Relaxed structures: Sr2ZrTiO6

In Sr2ZrTiO6, every Ti atom was replaced by Sn, Hf or Pb. Each began in the structure of Sr2ZrTiO6, and the atoms and the lattice relaxed within its symmetry.

Sr2ZrTiO6 (Amm2), unstable to distortion according to a learned potential, relaxed in PBE (VASP):
{"group": "Amm2", "cell": {"a": 8.019, "b": 5.8, "c": 5.877}, "sites": [["O", "4c", 0.262, 0, 0.5426], ["O", "4d", 0, 0.2418, 0.7873], ["O", "4e", 0.5, 0.2436, 0.2832], ["Sr", "4c", 0.2616, 0, 0.9905], ["Ti", "2b", 0.5, 0, 0.4868], ["Zr", "2a", 0, 0, 0.5202]]}

Sr2ZrSnO6 (Amm2), unstable to distortion according to a learned potential, relaxed in PBE (VASP):
{"group": "Amm2", "cell": {"a": 8.243, "b": 5.876, "c": 5.879}, "sites": [["O", "4c", 0.2525, 0, 0.5244], ["O", "4d", 0, 0.2456, 0.778], ["O", "4e", 0.5, 0.2482, 0.7728], ["Sn", "2b", 0.5, 0, 0.5197], ["Sr", "4c", 0.2544, 0, 0.0118], ["Zr", "2a", 0, 0, 0.5203]]}

Sr2ZrPbO6 (Amm2), unstable to distortion according to a learned potential, relaxed in PBE (VASP):
{"group": "Amm2", "cell": {"a": 8.433, "b": 5.985, "c": 6.049}, "sites": [["O", "4c", 0.2436, 0, 0.538], ["O", "4d", 0, 0.2411, 0.7822], ["O", "4e", 0.5, 0.2231, 0.8031], ["Pb", "2b", 0.5, 0, 0.5175], ["Sr", "4c", 0.2451, 0, 0.9715], ["Zr", "2a", 0, 0, 0.5067]]}

Sr2ZrPbO6 (Amm2), held on the lattice of Sr2ZrTiO6, relaxed in PBE (VASP):
{"group": "Amm2", "cell": {"a": 8.019, "b": 5.8, "c": 5.877}, "sites": [["O", "4c", 0.2458, 0, 0.5408], ["O", "4d", 0, 0.2454, 0.7737], ["O", "4e", 0.5, 0.2366, 0.7844], ["Pb", "2b", 0.5, 0, 0.5159], ["Sr", "4c", 0.2479, 0, 0.9954], ["Zr", "2a", 0, 0, 0.5094]]}
